Tetragonal HfV2WN2 from first principles

This crystal was modelled from HfNb2WN2 (P4mm; itself made from TaMoN by substitution) by replacing Nb by V.

PBEsol: plane-wave DFT (VASP), gave the structure
PET-OMat-S: machine-learned potential, relaxed for itself

Computing times, on virtual CPUs of a shared server
Method | k-points | One run
PBEsol (VASP) | 12×12×5 | 2 min on 1 CPU
LAK (VASP) | 12×12×5 | 7.8 min on 1 CPU
PET-OMat-S | n/a | under 1 s on 1 CPU
One run is the wall time to compute the 6-atom cell from scratch, at fixed geometry with those k-points, plus any analysis of its bands, orbitals and charges, which differs between methods.

The plasma energy is the unscreened one, from the bands' slopes on the Fermi surface, which was sampled on a fine grid of its own, and not on the k-mesh. It is not the plasmon's energy, which is shifted by transitions between bands. Among metals that have been measured, Drude fits to optical data mostly come within 10% of such values for simple and noble metals. They are up to about 40% lower for transition metals and their compounds, and lower still for strongly correlated ones. The mean over directions is a root mean square, and can be far from the value in any one direction: here the values in the basal plane and along c differ by a factor of up to 1.5. Spin-orbit coupling can matter with Hf and W: in tests on metals with 5d elements, it lowered the plasma energy by 5% typically and 17% at most. The product ρλ of resistivity and mean free path follows from the Fermi surface alone, which was sampled on a fine grid of its own, and not on the k-mesh. It assumes one mean free path λ for all electrons, and gives neither ρ nor λ by itself. The smaller it is, the less resistivity a thin film's or wire's surfaces add. As a guide to real films it is rough: among metals that have been measured, fits to resistivity against thickness match it for some, and are larger for most, at times tenfold. The mean over directions is a harmonic one, and can be far from the value in any one direction: here the values in the basal plane and along c differ by a factor of up to 2.0. Spin-orbit coupling can matter with Hf and W: in tests on W and Pt, it raised ρλ by 10 to 25%.

The crystal is tetragonal, P4mm (No. 99), with a = 3.073 Å, c = 7.303 Å. Its sites are N 1a (0, 0, 0.365), 1b (1/2, 1/2, 0.641); V 1b (1/2, 1/2, 0.912), 1a (0, 0, 0.076); Hf 1b (1/2, 1/2, 0.334); W 1a (0, 0, 0.672).

Property | Method and value
Formation energy (eV/atom) | PBEsol gives −0.873, PET-OMat-S gives −0.754
Volume per atom (Å³) | PBEsol gives 11.49, PET-OMat-S gives 11.89
Drude plasma energy (mean over directions), in eV | PBEsol gives 5.70
Resistivity times mean free path, ρλ (mean over directions), in 10⁻¹⁶ Ω m² | PBEsol gives 8.22

It has no band gap in PBEsol, and the states at the Fermi level are mainly V d and W d.

At 0 K, PET-OMat-S finds it unstable, with imaginary vibration in a supercell of 24 atoms (down to 95i cm⁻¹).